Relaxed structures: Mn2AlB2

In Mn2AlB2, one Mn atom in 10 was replaced by Fe, Ni or Mo. All runs used one cell of 25 atoms, in which the atoms and the lattice relaxed.

Fe substituting for Mn in Mn2AlB2 (Cmmm), 1 in 10, spin-polarized, relaxed in PBE:
25
Lattice="2.8914 0 5.6855 1.4457 5.5345 2.8428 -5.782 0 2.8424" pbc="T T T"
B -0.002 2.284 2.839
B -1.446 3.265 2.847
B 1.442 3.257 2.845
Al 1.436 5.531 2.849
Mn -4.34 1.604 4.264
Mn -1.445 1.619 4.265
Mn 1.446 1.619 4.263
Mn -2.918 3.915 4.267
Fe 0 3.907 4.264
B -2.891 2.283 5.685
B 0.002 2.284 5.689
B -1.442 3.257 5.683
B 1.446 3.265 5.681
Al -1.436 5.531 5.679
Al 1.439 5.533 5.68
Mn -1.442 1.604 7.106
Mn 1.446 1.638 7.107
Mn -2.863 3.915 7.103
Mn 0.002 3.914 7.115
Mn 2.89 3.914 7.099
B -2.892 2.282 8.523
B 0.002 2.282 8.533
B -1.445 3.249 8.528
Al -1.445 5.533 8.528
Al 1.453 5.533 8.533

Ni substituting for Mn in Mn2AlB2 (Cmmm), 1 in 10, spin-polarized, relaxed in PBE:
25
Lattice="2.9039 0 5.6605 1.452 5.5351 2.8302 -5.8059 0 2.8292" pbc="T T T"
Al -0.007 0 2.817
B -0.003 2.288 2.841
B 1.45 3.246 2.842
B -1.457 3.272 2.842
Al 1.444 5.531 2.85
Mn -4.369 1.588 4.247
Mn -1.458 1.599 4.242
Mn 1.459 1.599 4.248
Mn -2.97 3.911 4.248
Ni 0.001 3.951 4.245
B 0.004 2.288 5.649
B -1.449 3.246 5.648
B 1.458 3.272 5.648
Al -1.443 5.531 5.64
Al 0.009 0 5.673
B -2.902 2.28 5.66
Mn -1.436 1.588 7.072
Mn 1.453 1.682 7.075
Mn -2.835 3.911 7.072
Mn -0.006 3.92 7.07
Mn 2.911 3.92 7.081
B -2.904 2.284 8.477
B 0.003 2.284 8.503
B -1.45 3.235 8.49
Al -1.45 5.53 8.49

Mo substituting for Mn in Mn2AlB2 (Cmmm), 1 in 10, spin-polarized, relaxed in PBE:
25
Lattice="2.9083 0 5.7609 1.4541 5.5643 2.8805 -5.8182 0 2.8813" pbc="T T T"
B 0.002 2.284 2.838
B -1.47 3.251 2.839
Al -2.941 0.017 2.93
Al 0.041 0.018 2.926
Mn -4.346 1.627 4.313
Mn -1.457 1.643 4.329
Mn 1.456 1.643 4.313
Mn -2.908 3.929 4.316
Mo -0.001 4.006 4.321
Al -0.042 0.018 5.716
B -4.344 3.265 5.719
B -2.91 2.288 5.762
B -0.003 2.284 5.804
B 2.912 2.289 5.768
B -1.475 3.265 5.804
B 1.469 3.251 5.803
Mn -1.473 1.627 7.21
Mn 1.454 1.587 7.201
Mn -2.911 3.929 7.207
Mn -0.008 3.922 7.231
Mn 2.916 3.922 7.172
Al -2.878 0.017 8.593
B -0.005 2.289 8.634
B -1.455 3.274 8.642
Al -1.455 5.561 8.642
